Relaxed structures: HfZrTi2S8

In HfZrTi2S8, one Ti atom in 4 (site 1 of 2) was replaced by Cu, Ta or Bi. All runs used one cell of 24 atoms, in which the atoms and the lattice relaxed.

Cu substituting for Ti (site 1 of 2) in HfZrTi2S8 (Pm), 1 in 4, relaxed in PBEsol:
24
Lattice="0 7.3998 0 6.4314 -3.6999 -0.0366 -3.2975 0 -9.2333" pbc="T T T"
S -1.966 1.85 -8.89
Hf 2.801 0.048 -8.794
Hf 2.801 3.652 -8.794
Ti -0.329 5.55 -7.469
S 1.13 -0.077 -6.848
S 1.13 3.777 -6.848
S -2.161 4.062 -6.709
S -2.161 7.038 -6.709
Cu -1.851 1.85 -6.649
S 2.816 -1.85 -4.909
S -0.376 1.85 -4.832
S 2.834 1.85 -4.814
S -0.277 5.55 -4.782
Ti 1.29 -0.016 -4.284
Ti 1.29 3.716 -4.284
Zr 4.369 -1.85 -2.904
Zr 4.513 1.85 -2.832
S 2.759 0.037 -2.366
S 2.759 3.663 -2.366
S -0.246 0.072 -2.26
S -0.246 3.628 -2.26
S 4.444 -1.85 -0.234
S 4.465 1.85 -0.242
S 1.384 5.55 -0.124

Ta substituting for Ti (site 1 of 2) in HfZrTi2S8 (Pm), 1 in 4, spin-polarized, relaxed in PBEsol:
24
Lattice="0 7.2583 0 6.4101 -3.6291 -0.0054 -3.3322 0 -9.3935" pbc="T T T"
Hf 2.765 -0.001 -8.852
Hf 2.765 3.63 -8.852
Ta -0.569 1.815 -7.56
Ti -0.538 5.444 -7.546
S -2.072 0.01 -6.875
S 1.077 0.019 -6.891
S -2.072 3.619 -6.875
S 1.077 3.61 -6.891
S 2.685 -1.815 -4.864
S -0.419 1.815 -4.865
S 2.681 1.815 -4.861
S -0.417 5.444 -4.867
Ti 1.213 -0.006 -4.18
Ti 1.213 3.635 -4.18
Zr 4.286 -1.815 -2.916
Zr 4.286 1.815 -2.928
S 2.665 -0.003 -2.276
S 2.665 3.632 -2.276
S -0.381 -0.002 -2.228
S -0.381 3.631 -2.228
S 4.373 -1.815 -0.102
S 1.303 1.815 -0.112
S 4.36 1.815 -0.113
S 1.294 5.444 -0.047

Bi substituting for Ti (site 1 of 2) in HfZrTi2S8 (Pm), 1 in 4, relaxed in PBEsol:
24
Lattice="0 7.4451 0 6.4647 -3.7225 -0.0117 -3.3493 0 -9.4958" pbc="T T T"
Hf 2.787 0.013 -9.011
Hf 2.787 3.709 -9.011
Ti -0.613 5.584 -7.694
Bi -0.573 1.861 -7.472
S 1.153 -0.222 -6.985
S -2.193 3.947 -6.957
S 1.153 3.944 -6.985
S -2.193 7.221 -6.957
S 2.673 1.861 -4.884
S -0.378 5.584 -4.877
S 2.75 -1.861 -4.84
S -0.35 1.861 -4.713
Ti 1.25 -0.028 -4.227
Ti 1.25 3.751 -4.227
Zr 4.376 1.861 -2.961
Zr 4.33 -1.861 -2.863
S -0.378 -0.023 -2.284
S 2.722 0.034 -2.332
S -0.378 3.746 -2.284
S 2.722 3.688 -2.332
S 4.394 -1.861 -0.152
S 1.156 1.861 -0.162
S 4.508 1.861 -0.222
S 1.315 5.584 -0.15
